Relaxed structures: InGa4As5

Films of InGa4As5 with (010) faces were cut to different thicknesses. Each has the bulk's composition, and bare surfaces. Indices refer to the conventional cell of the ordered crystal (Cm). On the cubic axes of the simpler crystal in which Ga and In aren't told apart, (010) is of the type {110}. The in-plane lattice was held at the bulk's, and all atoms relaxed.

The (010) surface of InGa4As5 (Cm), 4.1 Å film, relaxed in HSE06:
20
Lattice="12.2396 -0.0018 0 -2.7321 9.6098 0 0 0 15.0308" pbc="T T F"
As 8.239 1.268 6.171
As 9.738 5.355 6.164
As 4.318 7.066 6.18
As 2.891 3.299 6.365
As -1.092 9.078 6.393
Ga 5.893 8.668 7.127
In 9.972 2.952 7.167
Ga 4.575 4.865 7.195
Ga 3.211 1.087 7.344
Ga -0.891 6.805 7.272
Ga 7.964 5.891 7.687
Ga 12.061 0.059 7.836
Ga 6.595 1.999 7.758
Ga 1.139 3.864 7.903
In 2.487 7.757 7.864
As 6.394 4.273 8.638
As 7.645 8.103 8.665
As 4.984 0.551 8.867
As -0.435 2.262 8.851
As 0.753 6.074 8.86

The (010) surface of InGa4As5 (Cm), 4.1 Å film, relaxed in PBEsol:
20
Lattice="12.1841 -0.0003 0 -2.7185 9.5698 0 0 0 15.0308" pbc="T T F"
As 8.201 1.258 6.162
As 9.699 5.338 6.153
As 4.303 7.034 6.172
As 2.883 3.285 6.358
As -1.078 9.04 6.386
Ga 5.863 8.631 7.139
In 9.919 2.944 7.18
Ga 4.552 4.847 7.208
Ga -0.888 6.778 7.283
Ga 3.194 1.087 7.357
Ga 6.563 1.993 7.747
Ga 7.927 5.871 7.674
Ga 12.003 0.062 7.823
Ga 1.13 3.846 7.891
In 2.468 7.729 7.851
As 6.373 4.255 8.644
As 7.615 8.069 8.673
As 4.967 0.553 8.878
As -0.43 2.249 8.858
As 0.75 6.043 8.869

The (010) surface of InGa4As5 (Cm), 4.1 Å film, relaxed in r2SCAN:
20
Lattice="12.2143 -0.0031 0 -2.7275 9.5894 0 0 0 15.0308" pbc="T T F"
As 8.215 1.259 6.176
As 9.72 5.349 6.165
As 4.311 7.045 6.18
As 2.885 3.292 6.381
As -1.085 9.061 6.407
Ga 5.876 8.644 7.124
In 9.949 2.945 7.17
Ga 4.564 4.855 7.197
Ga -0.889 6.792 7.273
Ga 3.206 1.088 7.352
Ga 7.95 5.881 7.679
Ga 12.035 0.059 7.834
Ga 6.582 1.995 7.758
Ga 1.133 3.851 7.907
In 2.478 7.741 7.861
As 6.386 4.265 8.624
As 7.628 8.085 8.65
As 4.976 0.556 8.866
As -0.432 2.252 8.851
As 0.744 6.055 8.854

The (010) surface of InGa4As5 (Cm), 6.1 Å film, relaxed in HSE06:
30
Lattice="12.2396 -0.0018 0 -2.7321 9.6098 0 0 0 17.0616" pbc="T T F"
As 4.192 7.114 6.169
As 8.003 1.326 6.274
As 2.729 3.398 6.306
As 9.43 5.456 6.265
As -1.366 9.158 6.304
In 9.981 2.955 6.773
Ga 3.173 1.076 6.898
Ga 4.619 4.835 6.89
Ga -0.915 6.839 6.891
Ga 5.919 8.668 6.873
As 4.913 0.499 8.531
Ga 7.019 1.822 8.531
As -0.404 2.294 8.531
Ga 1.613 3.74 8.531
As 6.36 4.245 8.531
Ga 8.373 5.746 8.531
As 0.77 6.104 8.531
In 2.97 7.573 8.531
As 7.659 8.134 8.531
Ga -2.479 9.518 8.531
Ga 3.173 1.076 10.164
Ga 4.619 4.835 10.172
Ga -0.915 6.839 10.171
Ga 5.919 8.668 10.188
In 9.981 2.955 10.288
As 8.003 1.326 10.788
As 2.729 3.398 10.756
As 9.43 5.456 10.796
As -1.366 9.158 10.758
As 4.192 7.114 10.893

The (010) surface of InGa4As5 (Cm), 6.1 Å film, relaxed in PBEsol:
30
Lattice="12.1841 -0.0003 0 -2.7185 9.5698 0 0 0 17.0616" pbc="T T F"
As 4.173 7.085 6.162
As 7.948 1.32 6.273
As 2.709 3.389 6.304
As 9.376 5.447 6.265
As -1.365 9.121 6.301
In 9.922 2.948 6.794
Ga 3.152 1.074 6.917
Ga 4.594 4.817 6.908
Ga -0.913 6.813 6.911
Ga 5.889 8.635 6.891
As 4.901 0.497 8.531
Ga 7.006 1.813 8.531
As -0.393 2.279 8.531
Ga 1.627 3.714 8.531
As 6.342 4.226 8.531
Ga 8.351 5.72 8.531
As 0.781 6.071 8.531
In 2.985 7.534 8.531
As 7.636 8.1 8.531
Ga -2.445 9.469 8.531
Ga 3.152 1.074 10.145
Ga 4.594 4.817 10.153
Ga -0.913 6.813 10.151
Ga 5.889 8.635 10.17
In 9.922 2.948 10.267
As 7.948 1.32 10.789
As 2.709 3.389 10.757
As 9.376 5.447 10.796
As -1.365 9.121 10.761
As 4.173 7.085 10.9

The (010) surface of InGa4As5 (Cm), 6.1 Å film, relaxed in r2SCAN:
30
Lattice="12.2143 -0.0031 0 -2.7275 9.5894 0 0 0 17.0616" pbc="T T F"
As 4.191 7.092 6.168
As 7.979 1.317 6.278
As 2.726 3.39 6.311
As 9.406 5.453 6.27
As -1.361 9.14 6.309
In 9.958 2.949 6.771
Ga 3.166 1.075 6.902
Ga 4.611 4.822 6.892
Ga -0.916 6.827 6.893
Ga 5.905 8.648 6.875
As 4.901 0.501 8.531
Ga 7.004 1.819 8.531
As -0.4 2.287 8.531
Ga 1.611 3.73 8.531
As 6.347 4.235 8.531
Ga 8.353 5.736 8.531
As 0.763 6.087 8.531
In 2.967 7.553 8.531
As 7.64 8.118 8.531
Ga -2.473 9.497 8.531
Ga 3.166 1.075 10.16
Ga 4.611 4.822 10.169
Ga -0.916 6.827 10.168
Ga 5.905 8.648 10.187
In 9.958 2.949 10.29
As 7.979 1.317 10.783
As 2.726 3.39 10.751
As 9.406 5.453 10.792
As -1.361 9.14 10.753
As 4.191 7.092 10.893

The (010) surface of InGa4As5 (Cm), 8.1 Å film, relaxed in HSE06:
40
Lattice="12.2396 -0.0018 0 -2.7321 9.6098 0 0 0 19.0923" pbc="T T F"
As 4.223 7.113 6.117
As 9.414 5.456 6.235
As 7.996 1.329 6.258
As 2.726 3.398 6.283
As -1.353 9.152 6.294
In 9.919 2.978 6.893
Ga 3.121 1.103 7.009
Ga 4.563 4.856 6.972
Ga -0.98 6.847 6.99
Ga 5.874 8.688 6.967
In 2.858 7.624 8.332
Ga 6.911 1.868 8.414
Ga 1.516 3.783 8.407
Ga 8.257 5.772 8.401
Ga -2.56 9.533 8.42
As 4.844 0.531 8.612
As -0.448 2.302 8.563
As 6.278 4.27 8.592
As 0.706 6.124 8.581
As 7.603 8.158 8.596
As 8.192 1.318 10.511
As 2.85 3.354 10.496
As 9.598 5.335 10.48
As 4.306 7.106 10.53
As -1.208 9.075 10.501
Ga 3.504 0.968 10.691
Ga 4.926 4.727 10.673
Ga -0.574 6.674 10.678
Ga 6.27 8.587 10.685
In 10.344 2.818 10.76
Ga 12.049 0.05 12.12
Ga 6.506 2.041 12.102
Ga 1.12 3.884 12.126
Ga 7.875 5.907 12.083
In 2.433 7.783 12.2
As 6.132 4.347 12.798
As 0.51 6.135 12.834
As 7.48 8.202 12.81
As 4.66 0.652 12.857
As -0.53 2.309 12.976

The (010) surface of InGa4As5 (Cm), 8.1 Å film, relaxed in PBEsol:
40
Lattice="12.1841 -0.0003 0 -2.7185 9.5698 0 0 0 19.0923" pbc="T T F"
As 4.206 7.083 6.116
As 9.359 5.444 6.241
As 7.947 1.321 6.264
As 2.709 3.389 6.282
As -1.352 9.118 6.295
In 9.86 2.972 6.925
Ga 3.099 1.104 7.03
Ga 4.538 4.838 6.993
Ga -0.983 6.823 7.011
Ga 5.841 8.653 6.99
In 2.857 7.589 8.335
Ga 6.89 1.86 8.422
Ga 1.521 3.764 8.409
Ga 8.225 5.749 8.41
Ga -2.538 9.486 8.424
As 4.828 0.531 8.618
As -0.436 2.288 8.57
As 6.256 4.25 8.6
As 0.708 6.094 8.584
As 7.576 8.125 8.605
As 8.159 1.308 10.508
As 2.843 3.34 10.487
As 9.561 5.315 10.475
As 4.297 7.073 10.523
As -1.195 9.035 10.492
Ga 3.493 0.964 10.683
Ga 4.913 4.701 10.668
Ga -0.561 6.645 10.67
Ga 6.254 8.549 10.683
In 10.308 2.804 10.757
Ga 11.99 0.053 12.099
Ga 6.468 2.038 12.081
Ga 1.109 3.868 12.103
Ga 7.832 5.889 12.062
In 2.409 7.757 12.168
As 6.099 4.333 12.797
As 0.496 6.106 12.828
As 7.442 8.174 12.81
As 4.626 0.659 12.852
As -0.527 2.298 12.976

The (010) surface of InGa4As5 (Cm), 8.1 Å film, relaxed in r2SCAN:
40
Lattice="12.2143 -0.0031 0 -2.7275 9.5894 0 0 0 19.0923" pbc="T T F"
As 4.223 7.091 6.118
As 9.387 5.453 6.244
As 7.969 1.319 6.271
As 2.72 3.392 6.294
As -1.35 9.136 6.306
In 9.895 2.971 6.893
Ga 3.116 1.103 7.013
Ga 4.556 4.842 6.972
Ga -0.981 6.835 6.99
Ga 5.862 8.666 6.966
In 2.855 7.605 8.332
Ga 6.897 1.863 8.424
Ga 1.514 3.774 8.415
Ga 8.238 5.762 8.408
Ga -2.553 9.511 8.428
As 4.833 0.533 8.611
As -0.443 2.295 8.562
As 6.266 4.259 8.588
As 0.7 6.107 8.575
As 7.587 8.142 8.593
As 8.171 1.311 10.518
As 2.843 3.349 10.5
As 9.576 5.326 10.481
As 4.3 7.088 10.531
As -1.205 9.056 10.504
Ga 3.495 0.968 10.685
Ga 4.918 4.715 10.665
Ga -0.574 6.66 10.669
Ga 6.257 8.567 10.678
In 10.326 2.809 10.761
Ga 12.027 0.046 12.12
Ga 6.49 2.039 12.103
Ga 1.118 3.873 12.126
Ga 7.859 5.896 12.08
In 2.424 7.768 12.199
As 4.644 0.66 12.849
As 6.121 4.339 12.786
As 0.499 6.115 12.822
As 7.464 8.185 12.798
As -0.52 2.298 12.975
